Relaxed structures: Ba2ZrFeO6

One point defect at a time was put into Ba2ZrFeO6: O vacancy; Ba vacancy; N interstitial. The perfect cell has 30 atoms. Its lattice was held, and the atoms relaxed.

Ba2ZrFeO6 (I4/mmm), spin-polarized, relaxed in r2SCAN:
{"group": "I4/mmm", "cell": {"a": 5.749, "c": 8.13}, "sites": [["Ba", "4d", 0, 0.5, 0.25], ["Fe", "2a", 0, 0, 0], ["O", "4e", 0, 0, 0.2418], ["O", "8h", 0.2422, 0.2422, 0], ["Zr", "2b", 0, 0, 0.5]]}

Ba2ZrFeO6 (started in I4/mmm), spin-polarized, relaxed in PBEsol (doubtful):
{"group": "Fm-3m", "cell": {"a": 7.98}, "sites": [["Ba", "8c", 0.25, 0.25, 0.25], ["Fe", "4a", 0, 0, 0], ["O", "24e", 0, 0, 0.2382], ["Zr", "4b", 0, 0, 0.5]]}

A neutral O vacancy in Ba2ZrFeO6 (I4/mmm), 30-atom cell, spin-polarized, relaxed in r2SCAN:
{"group": "Fmm2", "cell": {"a": 8.13, "b": 24.391, "c": 8.13}, "sites": [["Ba", "8b", 0.25, 0.25, 0.4163], ["Ba", "16e", 0.2483, 0.0876, 0.4186], ["Fe", "4a", 0, 0, 0.6554], ["Fe", "8c", 0, 0.1672, 0.1633], ["O", "4a", 0, 0, 0.4241], ["O", "8c", 0, 0.0769, 0.6901], ["O", "8c", 0, 0.0804, 0.1352], ["O", "8c", 0, 0.1617, 0.4106], ["O", "8c", 0, 0.1679, 0.9213], ["O", "8c", 0, 0.2494, 0.1656], ["O", "8d", 0.2415, 0, 0.6723], ["O", "16e", 0.2442, 0.1652, 0.1668], ["Zr", "4a", 0, 0, 0.1877], ["Zr", "8c", 0, 0.1676, 0.6687]]}

A neutral Ba vacancy in Ba2ZrFeO6 (I4/mmm), 30-atom cell, spin-polarized, relaxed in r2SCAN:
{"group": "I-4m2", "cell": {"a": 5.749, "c": 24.391}, "sites": [["Ba", "2c", 0, 0.5, 0.25], ["Ba", "4f", 0, 0.5, 0.0837], ["Ba", "4f", 0, 0.5, 0.5871], ["Fe", "2b", 0, 0, 0.5], ["Fe", "4e", 0, 0, 0.1677], ["O", "4e", 0, 0, 0.0887], ["O", "4e", 0, 0, 0.2426], ["O", "4e", 0, 0, 0.423], ["O", "8g", 0.2432, 0.2432, 0.5], ["O", "16j", 0.2356, 0.2466, 0.1652], ["Zr", "2a", 0, 0, 0], ["Zr", "4e", 0, 0, 0.3272]]}

A neutral Ba vacancy in Ba2ZrFeO6 (I4/mmm), 30-atom cell, spin-polarized, relaxed in PBEsol:
{"group": "I-4m2", "cell": {"a": 5.643, "c": 23.941}, "sites": [["Ba", "2a", 0, 0, 0], ["Ba", "4e", 0, 0, 0.1659], ["Ba", "4e", 0, 0, 0.3373], ["Fe", "2c", 0, 0.5, 0.25], ["Fe", "4f", 0, 0.5, 0.5824], ["O", "4f", 0, 0.5, 0.1712], ["O", "4f", 0, 0.5, 0.5063], ["O", "4f", 0, 0.5, 0.6631], ["O", "8h", 0.2373, 0.2627, 0.25], ["O", "16j", 0.2325, 0.2583, 0.9152], ["Zr", "2d", 0, 0.5, 0.75], ["Zr", "4f", 0, 0.5, 0.0779]]}

A neutral N interstitial in Ba2ZrFeO6 (I4/mmm), 30-atom cell, spin-polarized, relaxed in r2SCAN:
31
Lattice="-4.0651 -4.0651 0 -4.0651 4.0651 0 0 4.0651 -12.1954" pbc="T T T"
O -4.094 1.98 -12.193
O -2.012 4.058 -12.165
O -4.094 6.137 -12.193
Zr -4.096 4.058 -12.115
O -3.991 -0.007 -10.27
Ba -6.057 1.989 -10.2
Ba -1.992 2.063 -10.2
O -4.036 4.058 -10.051
Zr -3.914 -0.007 -8.334
O -5.958 4.058 -8.18
O -1.94 4.058 -8.189
O -3.954 2.037 -8.117
Fe -4.03 4.058 -8.134
O -3.954 6.08 -8.117
Ba -5.924 1.783 -6.273
Ba -1.859 2.269 -6.273
O -3.972 4.058 -6.219
O -3.856 -0.007 -5.896
N -2.548 -0.007 -5.57
O -2.357 -0.007 -4.236
O -6.189 -0.007 -4.061
Zr -4.09 4.058 -4.099
O -4.268 -2.019 -4.045
O -4.268 2.005 -4.045
Fe -4.351 -0.007 -3.784
O -4.231 4.058 -2.058
O -4.044 -0.007 -1.983
Ba -6.181 2.029 -1.955
Ba -2.116 2.022 -1.955
O -6.168 -0.007 -0.071
Fe -0.032 -0.007 -0.061
